Ag2FePbS4 (Fmm2)

This crystal was modelled from Ag2FeSnS4 (I-42m) by replacing Sn by Pb.

Structure relaxed by PBEsol in our DFT code. Relaxed separately: r2SCAN (our DFT code).

Computing times, on virtual CPUs of a shared AMD EPYC server
Method | k-points | One run
PBEsol (our DFT code) | 5×5×4 | 2 min on 2 CPUs
r2SCAN (our DFT code) | 5×5×4 | 98 s on 2 CPUs
TM (VASP) | 5×5×4 | not given
HSE06 (VASP) | 3×3×2 | not given
One run is the wall time to compute the 16-atom cell from scratch, at fixed geometry with those k-points, plus any analysis of its bands, orbitals and charges, which differs between methods.

The formation energy's elemental references include the S8 molecule. The density of states is a broadened average over interpolated bands, and can be 20% or more from the value at the Fermi level itself. Bulk Ag2FePbS4 was computed with one antiparallel order, which can lower its symmetry. At its relaxed geometry under PBEsol, the parallel order ends about 75 meV per magnetic atom higher, and no other order was tried.

The crystal is orthorhombic (Fmm2). Its 16-atom cell in extended XYZ format, in Å:
16
Lattice="-5.4261 0 4.2297 -5.4261 0 -4.2297 0 -7.7968 0" pbc="T T T"
S -4.155 0 2.591
S -6.824 -5.671 0
S -4.155 0 -2.591
S -1.398 -6.025 0
S -4.155 -3.898 -1.639
S -1.398 -1.772 0
S -4.155 -3.898 1.639
S -6.824 -2.126 0
Fe -0.091 0 0
Fe -5.517 -3.898 0
Ag -8.104 -5.848 -2.115
Ag -8.104 -5.848 2.115
Ag -8.104 -1.949 2.115
Ag -8.104 -1.949 -2.115
Pb -5.151 0 0
Pb -10.577 -3.898 0

Method | Formation energy (eV/atom) | Volume per atom (Å³) | Bulk modulus (GPa) | Density of states within 0.4 eV of E_F (states/eV per atom)
PBEsol | −0.217 | 22.37 | n/a | 0.48
r2SCAN | −0.342 | 23.77 | 51 | 0.42

It has no band gap in PBEsol, and the states at the Fermi level are mainly S p and Fe d. The hybrid HSE06 in our DFT code has no result, as its electronic state failed the program's own checks. The machine-learned potential MACE-MPA-0 has no result, as it relaxes the crystal to another structure.

At 0 K, PBEsol finds no imaginary vibration at the zone centre.